Relaxed structures: VPd3Ni2SiGe2

Biaxial strain was applied to VPd3Ni2SiGe2 in the (001) plane. Positive strain is tensile. Indices refer to the conventional cell of the ordered crystal (Pm). The atoms and the rest of the lattice relaxed, so that the only stress is the imposed one.

VPd3Ni2SiGe2 (Pm), -2.4% biaxial strain in the (001) plane, spin-polarized, relaxed in PBEsol (VASP):
{"group": "Pm", "cell": {"a": 5.997, "b": 3.485, "c": 6.43, "beta": 116.73}, "sites": [["Ge", "1a", 0.6896, 0, 0.3388], ["Ge", "1b", 0.9804, 0.5, 0.9811], ["Ni", "1a", 0.7375, 0, 0.9956], ["Ni", "1a", 0.986, 0, 0.7358], ["Pd", "1b", 0.0418, 0.5, 0.4275], ["Pd", "1b", 0.4033, 0.5, 0.9844], ["Pd", "1b", 0.5707, 0.5, 0.601], ["Si", "1a", 0.3369, 0, 0.6859], ["V", "1a", 0.2538, 0, 0.2499]]}

VPd3Ni2SiGe2 (Pm), -1.2% biaxial strain in the (001) plane, spin-polarized, relaxed in PBEsol (VASP):
{"group": "Pm", "cell": {"a": 6.071, "b": 3.528, "c": 6.36, "beta": 117.37}, "sites": [["Ge", "1a", 0.6883, 0, 0.3395], ["Ge", "1b", 0.9797, 0.5, 0.9803], ["Ni", "1a", 0.739, 0, 0.9959], ["Ni", "1a", 0.9904, 0, 0.7387], ["Pd", "1b", 0.0399, 0.5, 0.4261], ["Pd", "1b", 0.4046, 0.5, 0.9855], ["Pd", "1b", 0.568, 0.5, 0.6005], ["Si", "1a", 0.3362, 0, 0.6853], ["V", "1a", 0.2539, 0, 0.2482]]}

VPd3Ni2SiGe2 (Pm), +1.2% biaxial strain in the (001) plane, spin-polarized, relaxed in PBEsol (VASP):
{"group": "Pm", "cell": {"a": 6.189, "b": 3.614, "c": 6.219, "beta": 118.31}, "sites": [["Ge", "1a", 0.6591, 0, 0.3137], ["Ge", "1b", 0.0218, 0.5, 0.0239], ["Ni", "1a", 0.008, 0, 0.2606], ["Ni", "1a", 0.254, 0, 0.9987], ["Pd", "1b", 0.0075, 0.5, 0.5912], ["Pd", "1b", 0.406, 0.5, 0.4379], ["Pd", "1b", 0.5731, 0.5, 0.9623], ["Si", "1a", 0.3146, 0, 0.6642], ["V", "1a", 0.756, 0, 0.7477]]}

VPd3Ni2SiGe2 (Pm), +2.4% biaxial strain in the (001) plane, spin-polarized, relaxed in PBEsol (VASP):
{"group": "Pm", "cell": {"a": 6.061, "b": 3.657, "c": 6.293, "beta": 118.34}, "sites": [["Ge", "1a", 0.6587, 0, 0.3111], ["Ge", "1b", 0.0226, 0.5, 0.0298], ["Ni", "1a", 0.019, 0, 0.2661], ["Ni", "1a", 0.2482, 0, 0.9931], ["Pd", "1b", 0.4198, 0.5, 0.4402], ["Pd", "1b", 0.5665, 0.5, 0.9583], ["Pd", "1b", 0.9938, 0.5, 0.5861], ["Si", "1a", 0.3126, 0, 0.6645], ["V", "1a", 0.7588, 0, 0.7508]]}

VPd3Ni2SiGe2 (Pm), +2.4% biaxial strain in the (001) plane, other dimensions held, spin-polarized, relaxed in PBEsol (VASP):
{"group": "Pm", "cell": {"a": 6.292, "b": 3.657, "c": 6.315, "beta": 118.47}, "sites": [["Ge", "1a", 0.6865, 0, 0.3407], ["Ge", "1b", 0.9768, 0.5, 0.9772], ["Ni", "1a", 0.0007, 0, 0.7446], ["Ni", "1a", 0.7413, 0, 0.9956], ["Pd", "1b", 0.0406, 0.5, 0.4248], ["Pd", "1b", 0.4043, 0.5, 0.9859], ["Pd", "1b", 0.56, 0.5, 0.6013], ["Si", "1a", 0.3356, 0, 0.6855], ["V", "1a", 0.2542, 0, 0.2445]]}
